Computed properties of MgLu2Ta (Fm-3m)

This crystal was derived from MgIr2Al (Fm-3m) by replacing Ir by Lu, then replacing Al by Ta.

GPAW relaxed the cell in PBEsol, with GPAW's PBE PAW data sets, plane waves to 550 eV, Gaussian smearing of 0.1 eV. A copy was also relaxed with the machine-learned potential MACE-MPA-0 and r2SCAN+rVV10 (VASP).

Computing times, on virtual CPUs of a shared server
Method | k-points | One run
PBEsol (GPAW) | 9×9×9 | 2.4 min on 2 CPUs
r2SCAN+rVV10 (VASP) | 9×9×9 | not given
MACE-MPA-0 | n/a | under 1 s on 1 CPU
One run is the wall time to compute the 4-atom cell from scratch, at fixed geometry with those k-points, plus any analysis of its bands, orbitals and charges, which differs between methods.

The density of states is a broadened average over interpolated bands, and can be 20% or more from the value at the Fermi level itself. The Fermi velocity is from interpolated bands, which at times puts it 10 to 20% too low.

Cubic, Fm-3m (No. 225), with a = 7.086 Å
Mg 4a (0, 0, 0)
Ta 4b (0, 0, 1/2)
Lu 8c (1/4, 1/4, 1/4)

Formation energy (eV/atom): PBEsol gives 0.352, MACE-MPA-0 gives 0.308
Volume per atom (Å³): PBEsol gives 22.24, MACE-MPA-0 gives 24.10, r2SCAN+rVV10 gives 23.03
Density of states at E_F (states/eV per atom): PBEsol gives 2.05, r2SCAN+rVV10 gives 2.26
Mean Fermi velocity (10⁵ m/s): PBEsol gives 1.9, r2SCAN+rVV10 gives 1.9

It has no band gap in PBEsol, and the states at the Fermi level are mainly Ta d and Lu d.

At 0 K, PBEsol finds it unstable against strain. In PBEsol it is unstable against its elements.